GeBi3O7 (C2221)

This crystal was modelled from SnBi3O7 (C2221) by replacing Sn by Ge.

VASP relaxed the cell in r2SCAN, with PBE PAW potentials (O, Ge_d, Bi_d), a 520 eV cutoff, Gaussian smearing of 0.1 eV. A copy was also relaxed with the machine-learned potential MACE-MPA-0.

Computing times, on virtual CPUs of a shared Intel Xeon server
Method | k-points | One run
r2SCAN (VASP) | 5×5×4 | 3.6 min on 8 CPUs
MACE-MPA-0 | n/a | under 1 s on 1 CPU
One run is the wall time to compute the 22-atom cell from scratch, at fixed geometry with those k-points, plus any analysis of its bands, orbitals and charges, which differs between methods.

A machine-learned potential finds that this structure, once disturbed, distorts and gains at least 6 meV per atom. The density of states is a broadened average over interpolated bands, and can be 20% or more from the value at the Fermi level itself. A review of the runs doubts the density of states, as the average over energy may be far from the value at the Fermi level itself, and can even change the other way.

{"space_group": "C2221 (No. 20)", "abc_angstrom": [7.678, 10.51, 7.48], "angles": [90, 90, 90], "sites": [["O", "4b", 0, 0.1377, 0.75], ["O", "4b", 0, 0.4456, 0.25], ["O", "4b", 0, 0.1419, 0.25], ["O", "8c", 0.3315, 0.1296, 0.0363], ["O", "8c", 0.1946, 0.6173, 0.0321], ["Ge", "4a", 0.4964, 0, 0], ["Bi", "4a", 0.9542, 0, 0], ["Bi", "8c", 0.2333, 0.2682, 0.2621]]}

At 0 K, MACE-MPA-0 finds no imaginary vibration at the zone centre.

Formation energy (eV/atom): r2SCAN gives −1.348, MACE-MPA-0 gives −1.427
Volume per atom (Å³): r2SCAN gives 13.72, MACE-MPA-0 gives 14.28
Bulk modulus (GPa): MACE-MPA-0 gives 117
Density of states within 0.4 eV of E_F (states/eV per atom): r2SCAN gives 0.27

It has no band gap in r2SCAN, and the states at the Fermi level are mainly O p and Bi s.